Relaxed structures: Sc3InC

In Sc3InC, every Sc atom was replaced by Ti, Mn, La or Er. Each began in the structure of Sc3InC, and the atoms and the lattice relaxed within its symmetry.

Ti3InC (Pm-3m), held on the lattice of Sc3InC, relaxed in PBEsol (VASP):
{"group": "Pm-3m", "cell": {"a": 4.506}, "sites": [["C", "1b", 0.5, 0.5, 0.5], ["In", "1a", 0, 0, 0], ["Ti", "3c", 0, 0.5, 0.5]]}
